Relaxed structures: Sb2Te3

In Sb2Te3, one Sb atom in 14 was replaced by Mg or Si. All runs used one cell of 35 atoms, in which the atoms and the lattice relaxed.

Mg substituting for Sb in Sb2Te3 (R-3m), 1 in 14, relaxed in PBE+D3(BJ):
{"group": "R3", "cell": {"a": 11.234, "c": 29.917}, "sites": [["Mg", "3a", 0, 0, 0.0322], ["Sb", "3a", 0, 0, 0.8277], ["Sb", "9b", 0.0455, 0.8088, 0.4938], ["Sb", "9b", 0.0508, 0.8104, 0.6953], ["Sb", "9b", 0.1412, 0.4263, 0.029], ["Sb", "9b", 0.1426, 0.4279, 0.8275], ["Te", "3a", 0, 0, 0.2188], ["Te", "3a", 0, 0, 0.4291], ["Te", "3a", 0, 0, 0.6382], ["Te", "9b", 0.0464, 0.8148, 0.0938], ["Te", "9b", 0.0472, 0.809, 0.3048], ["Te", "9b", 0.0475, 0.8097, 0.8855], ["Te", "9b", 0.1428, 0.4288, 0.4286], ["Te", "9b", 0.1429, 0.4294, 0.218], ["Te", "9b", 0.1481, 0.4362, 0.6418]]}

Si substituting for Sb in Sb2Te3 (R-3m), 1 in 14, relaxed in PBE+D3(BJ):
{"group": "R3", "cell": {"a": 11.207, "c": 29.897}, "sites": [["Sb", "3a", 0, 0, 0.8865], ["Sb", "9b", 0.0472, 0.2388, 0.5531], ["Sb", "9b", 0.0527, 0.2426, 0.3518], ["Sb", "9b", 0.1375, 0.7081, 0.8881], ["Sb", "9b", 0.1412, 0.7159, 0.6848], ["Si", "3a", 0, 0, 0.6842], ["Te", "3a", 0, 0, 0.0758], ["Te", "3a", 0, 0, 0.2864], ["Te", "3a", 0, 0, 0.4951], ["Te", "9b", 0.0419, 0.2358, 0.1625], ["Te", "9b", 0.044, 0.2184, 0.7386], ["Te", "9b", 0.0492, 0.2392, 0.9524], ["Te", "9b", 0.1418, 0.7145, 0.4957], ["Te", "9b", 0.1441, 0.7172, 0.0762], ["Te", "9b", 0.1505, 0.7122, 0.2874]]}
